Monoclinic Ga7P6Sb from first principles

Ga7P6Sb was built from In7P6Sb (Cm; itself made from InP by substitution) by replacing In by Ga.

r2SCAN: meta-GGA DFT (VASP), gave the structure
G0W0@HSE06: many-body GW (VASP), at the r2SCAN geometry

Computing times, on virtual CPUs of a shared AMD EPYC server
Method | k-points | One run
r2SCAN (VASP) | 6×6×2 | 4.6 min on 8 CPUs
PBE0 (VASP) | 3×3×1 | 5.3 min on 8 CPUs
HSE06 (VASP) | 3×3×1 | 5.1 min on 8 CPUs
G0W0@HSE06 (VASP) | 3×3×1 | 43 min on 16 CPUs
evGW0@r2SCAN (VASP) | 3×3×1 | 23 min on 16 CPUs
One run is the wall time to compute the 14-atom cell from scratch, at fixed geometry with those k-points, plus any analysis of its bands, orbitals and charges, which differs between methods.

The G0W0@HSE06 k-mesh misses a band edge, which was reached by a step of 0.20 eV along the r2SCAN bands. Spin-orbit coupling is left out of the properties listed below, though the crystal holds Sb. The formation energy's elemental references include orthorhombic P.

The crystal is monoclinic (Cm). Its primitive cell in extended XYZ format, in Å:
14
Lattice="6.4946 -1.9607 0.0027 6.4946 1.9607 0.0027 -1.176 0 11.6954" pbc="T T T"
P 8.241 0 5.4
P 4.71 0 3.899
P 1.141 0 2.147
P 5.963 0 10.384
P 2.371 0 8.639
P 11.821 0 7.138
Ga -0.968 0 11.661
Ga 8.237 0 9.816
Ga 4.73 0 8.348
Ga 1.161 0 6.61
Ga 10.608 0 5.102
Ga 7.025 0 3.357
Ga 3.471 0 1.911
Sb 10.641 0 0.416

At 0 K, the machine-learned potential PET-OMAD-S finds no imaginary vibration in a supercell of 56 atoms.

Property | Method and value
Band gap (eV) | r2SCAN gives 1.13, G0W0@HSE06 gives 1.73
Formation energy (eV/atom) | r2SCAN gives −0.448
Volume per atom (Å³) | r2SCAN gives 21.28
Harmonic-mean electron mass (m_e) | r2SCAN gives 0.288

In r2SCAN the gap is nearly direct; the valence edge is mainly Sb p and Ga p; the conduction edge is mainly Ga s and Ga p. The self-consistent evGW0@r2SCAN in the program VASP gives a band gap of 1.68 eV. PBE0 typically makes a semiconductor's gap 0.5 eV too wide. The hybrid PBE0 in the program VASP disagrees on the band gap, giving 2.33 eV. The tight-binding model GFN1-xTB disagrees on the volume per atom, giving 23.29 Å³.